Relaxed structures: URh2Si2

In URh2Si2, every U atom was replaced by Sr, Y or La. Each began in the structure of URh2Si2, and the atoms and the lattice relaxed within its symmetry.

SrRh2Si2 (I4/mmm), relaxed in r2SCAN:
{"group": "I4/mmm", "cell": {"a": 4.119, "c": 10.606}, "sites": [["Rh", "4d", 0, 0.5, 0.25], ["Si", "4e", 0, 0, 0.3627], ["Sr", "2a", 0, 0, 0]]}

SrRh2Si2 (I4/mmm), relaxed in HSE06:
{"group": "I4/mmm", "cell": {"a": 4.105, "c": 10.569}, "sites": [["Rh", "4d", 0, 0.5, 0.25], ["Si", "4e", 0, 0, 0.3619], ["Sr", "2a", 0, 0, 0]]}

YRh2Si2 (I4/mmm), relaxed in HSE06:
{"group": "I4/mmm", "cell": {"a": 4.022, "c": 9.953}, "sites": [["Rh", "4d", 0, 0.5, 0.25], ["Si", "4e", 0, 0, 0.3764], ["Y", "2a", 0, 0, 0]]}

LaRh2Si2 (I4/mmm), relaxed in r2SCAN:
{"group": "I4/mmm", "cell": {"a": 4.117, "c": 10.407}, "sites": [["La", "2a", 0, 0, 0], ["Rh", "4d", 0, 0.5, 0.25], ["Si", "4e", 0, 0, 0.3692]]}

LaRh2Si2 (I4/mmm), relaxed in HSE06:
{"group": "I4/mmm", "cell": {"a": 4.09, "c": 10.395}, "sites": [["La", "2a", 0, 0, 0], ["Rh", "4d", 0, 0.5, 0.25], ["Si", "4e", 0, 0, 0.3689]]}

LaRh2Si2 (I4/mmm), held on the lattice of URh2Si2, relaxed in PBEsol:
{"group": "I4/mmm", "cell": {"a": 3.962, "c": 10.014}, "sites": [["La", "2a", 0, 0, 0], ["Rh", "4d", 0, 0.5, 0.25], ["Si", "4e", 0, 0, 0.3765]]}

LaRh2Si2 (I4/mmm), held on the lattice of URh2Si2, relaxed in r2SCAN:
{"group": "I4/mmm", "cell": {"a": 4.055, "c": 9.988}, "sites": [["La", "2a", 0, 0, 0], ["Rh", "4d", 0, 0.5, 0.25], ["Si", "4e", 0, 0, 0.3742]]}

LaRh2Si2 (I4/mmm), held on the lattice of URh2Si2, relaxed in HSE06:
{"group": "I4/mmm", "cell": {"a": 4.028, "c": 9.995}, "sites": [["La", "2a", 0, 0, 0], ["Rh", "4d", 0, 0.5, 0.25], ["Si", "4e", 0, 0, 0.3732]]}
